Crystal record: AuMn2CoO4 (Pmmm)

AuMn2CoO4 was derived from AuMn2FeO4 (Pmmm; itself made from MnNiO2 by substitution) by replacing Fe by Ti, then replacing Ti by Co.

Method
The geometry is from LDA (VASP, 520 eV cutoff) under symmetry constraints. Values from the machine-learned potential MACE-MPA-0 follow a separate relaxation.

Computing times, on virtual CPUs of a shared server
Method | k-points | One run
LDA (VASP) | 12×9×5 | 2.1 min on 12 CPUs
MACE-MPA-0 | n/a | under 1 s on 1 CPU
One run is the wall time to compute the 8-atom cell from scratch, at fixed geometry with those k-points, plus any analysis of its bands, orbitals and charges, which differs between methods.

A machine-learned potential finds that this structure, once disturbed, distorts and gains at least 73 meV per atom. The density of states is a broadened average over interpolated bands, and can be 20% or more from the value at the Fermi level itself. LDA often misses the gap of magnetic compounds like this one. The formation energy's elemental references include antiferromagnetic fcc Mn. The spins were started parallel, and another order may lie lower.

Structure
Orthorhombic, Pmmm (No. 47), with a = 2.914 Å, b = 4.043 Å, c = 6.911 Å
O 2s (1/2, 0, 0.174), 1e (0, 1/2, 0), 1g (0, 1/2, 1/2)
Mn 2t (1/2, 1/2, 0.232)
Co 1a (0, 0, 0)
Au 1c (0, 0, 1/2)

Properties
Property | LDA | MACE-MPA-0
Formation energy (eV/atom) | −0.880 | n/a
Spin moment per atom (μB) | 1.13 | n/a
Volume per atom (Å³) | 10.18 | 11.52
Bulk modulus (GPa) | n/a | 140
Density of states at E_F (states/eV per atom) | 0.42 | n/a

It has no band gap in LDA, and the states at the Fermi level are mainly Mn d and Co d. In GPAW, LDA gives a formation energy of −0.792 eV/atom.

Stability
At 0 K, MACE-MPA-0 finds it unstable, with imaginary vibration in a supercell of 32 atoms (down to 287i cm⁻¹).